Relaxed structures: Sn5CdSe6

In Sn5CdSe6, a fraction x of the Se atoms was replaced by Te. Every composition used one cell of 12 atoms with 6 of these sites, and the atoms and the lattice relaxed.

Sn5CdTeSe5 (Cm), relaxed in PBEsol (GPAW):
{"group": "Cm", "cell": {"a": 7.256, "b": 12.654, "c": 7.308, "beta": 109.23}, "sites": [["Cd", "2a", 0.486, 0, 0.4992], ["Se", "2a", 0.2611, 0, 0.7466], ["Se", "4b", 0.2447, 0.3438, 0.7511], ["Se", "4b", 0.2551, 0.1647, 0.2606], ["Sn", "2a", 0.0047, 0, 0.9917], ["Sn", "4b", 0.0092, 0.174, 0.5009], ["Sn", "4b", 0.4934, 0.1701, 0.9884], ["Te", "2a", 0.2434, 0.5, 0.2606]]}

Sn5CdTe3Se3 (P1), relaxed in PBEsol (GPAW):
12
Lattice="3.7368 -6.3774 -0.0912 3.7499 6.386 -0.0085 -2.584 0.0411 7.1272" pbc="T T T"
Sn 7.357 0.054 -0.09
Sn 3.806 2.028 -0.023
Se 5.058 -0.044 1.566
Te 1.316 -2.05 1.731
Te 1.36 2.067 1.807
Sn 2.309 -4.362 3.544
Sn 2.519 4.33 3.58
Cd 2.24 0.133 3.794
Te 3.665 -2.068 5.09
Se 3.701 2.162 5.164
Se -0.035 0.028 5.342
Sn 1.155 -1.997 7.048

Sn5CdTe5Se (Cm), relaxed in PBEsol (GPAW):
{"group": "Cm", "cell": {"a": 7.586, "b": 13.068, "c": 7.587, "beta": 110.03}, "sites": [["Cd", "2a", 0.0223, 0.5, 0.4919], ["Se", "2a", 0.2419, 0.5, 0.2515], ["Sn", "2a", 0.4975, 0.5, 0.996], ["Sn", "4b", 0.0101, 0.338, 0.0108], ["Sn", "4b", 0.4917, 0.3386, 0.4938], ["Te", "2a", 0.2504, 0, 0.75], ["Te", "4b", 0.239, 0.3323, 0.7436], ["Te", "4b", 0.2532, 0.16, 0.2571]]}
